Computed properties of Pb3Ru2O7 (I4/mmm)

Pb3Ru2O7 was modelled from Sr3Ir2O7 (C2/m) by replacing Ir by Ru, then replacing Sr by Pb.

How was it computed?
The geometry is from PBEsol (VASP, 520 eV cutoff) under symmetry constraints. Single-point runs followed with LAK (VASP). Values from the machine-learned potential SevenNet-0 follow a separate relaxation.

Computing times, on virtual CPUs of a shared server
Method | k-points | One run
PBEsol (VASP) | 8×8×8 | 2.7 min on 12 CPUs
LAK (VASP) | 8×8×8 | 16 min on 12 CPUs
SevenNet-0 | n/a | under 1 s on 1 CPU
One run is the wall time to compute the 12-atom cell from scratch, at fixed geometry with those k-points, plus any analysis of its bands, orbitals and charges, which differs between methods.

A machine-learned potential finds that this structure, once disturbed, distorts and gains at least 43 meV per atom. The density of states is a broadened average over interpolated bands, and can be 20% or more from the value at the Fermi level itself. PBEsol often misses the gap of magnetic compounds like this one. The spins were started parallel, and another order may lie lower.

Where are the atoms?
The crystal is tetragonal (I4/mmm). Its primitive cell in fractional coordinates:
a, b, c = 3.862, 3.862, 10.877 Å; α, β, γ = 100.23°, 100.23°, 90°
O 0.8064 0.8064 0.6129
O 0.1936 0.1936 0.3871
O 0 0 0
O 0.4019 0.9019 0.8039
O 0.9019 0.4019 0.8039
O 0.5981 0.0981 0.1961
O 0.0981 0.5981 0.1961
Pb 0.5 0.5 0
Pb 0.3108 0.3108 0.6217
Pb 0.6892 0.6892 0.3783
Ru 0.9023 0.9023 0.8046
Ru 0.0977 0.0977 0.1954

What does the calculation predict?
Property | Method and value
Formation energy (eV/atom) | PBEsol gives −1.034, SevenNet-0 gives −0.969
Spin moment per atom (μB) | PBEsol gives 0.13, LAK gives 0.33
Volume per atom (Å³) | PBEsol gives 13.09, SevenNet-0 gives 13.87
Density of states within 0.4 eV of E_F (states/eV per atom) | PBEsol gives 0.55, LAK gives 0.26

It has no band gap in PBEsol, and the states at the Fermi level are mainly Ru d and O p. With 11×11×11 k-points in place of 8×8×8, PBEsol converged to another spin state.

What is known of its stability?
At 0 K, SevenNet-0 finds it unstable, with imaginary vibration at the zone centre (down to 132i cm⁻¹).